Crystal record: NiPd3Cu8Si4 (Immm)

NiPd3Cu8Si4 was derived from NiCu2Si (I4/mmm) by replacing 75% of the Ni by Pd in an ordered pattern.

r2SCAN: meta-GGA DFT (VASP), gave the structure
PBEsol: plane-wave DFT (VASP), relaxed for itself
PET-OMat-S: machine-learned potential, relaxed for itself

Computing times, on virtual CPUs of a shared Intel Xeon server
Method | k-points | One run
r2SCAN (VASP) | 7×7×7 | 5.4 min on 16 CPUs
PBEsol (VASP) | 7×7×7 | 3.2 min on 6 CPUs
PET-OMat-S | n/a | under 1 s on 1 CPU
One run is the wall time to compute the 16-atom cell from scratch, at fixed geometry with those k-points, plus any analysis of its bands, orbitals and charges, which differs between methods.

A machine-learned potential finds that this structure, once disturbed, distorts and gains at least 12 meV per atom. The properties listed below are for a state with no moment on Ni. The density of states is a broadened average over interpolated bands, and can be 20% or more from the value at the Fermi level itself.

Property | Method and value
Formation energy (eV/atom) | r2SCAN gives −0.192, PBEsol gives −0.263, PET-OMat-S gives −0.209
Volume per atom (Å³) | r2SCAN gives 12.22, PBEsol gives 12.08, PET-OMat-S gives 12.54
Density of states within 0.4 eV of E_F (states/eV per atom) | r2SCAN gives 0.32, PBEsol gives 0.32

It has no band gap in r2SCAN.

At 0 K, PET-OMat-S finds it unstable, with imaginary vibration at the zone centre (down to 64i cm⁻¹).

The crystal is orthorhombic (Immm). Its primitive cell in extended XYZ format, in Å:
16
Lattice="3.5425 3.5425 0 1.7787 -5.3212 -3.8878 -1.7787 5.3212 -3.8878" pbc="T T T"
Si 3.484 0.059 -3.888
Si 0 0 -3.888
Si 0.059 3.484 -3.888
Si 1.771 1.771 0
Pd 0 0 0
Pd 1.853 -1.853 -3.888
Pd 1.69 5.395 -3.888
Ni 1.771 1.771 -3.888
Cu 1.777 3.525 -2.024
Cu 3.525 1.777 -5.752
Cu 0.017 1.765 -5.752
Cu 1.765 0.017 -2.024
Cu 0.017 1.765 -2.024
Cu 1.765 0.017 -5.752
Cu 1.777 3.525 -5.752
Cu 3.525 1.777 -2.024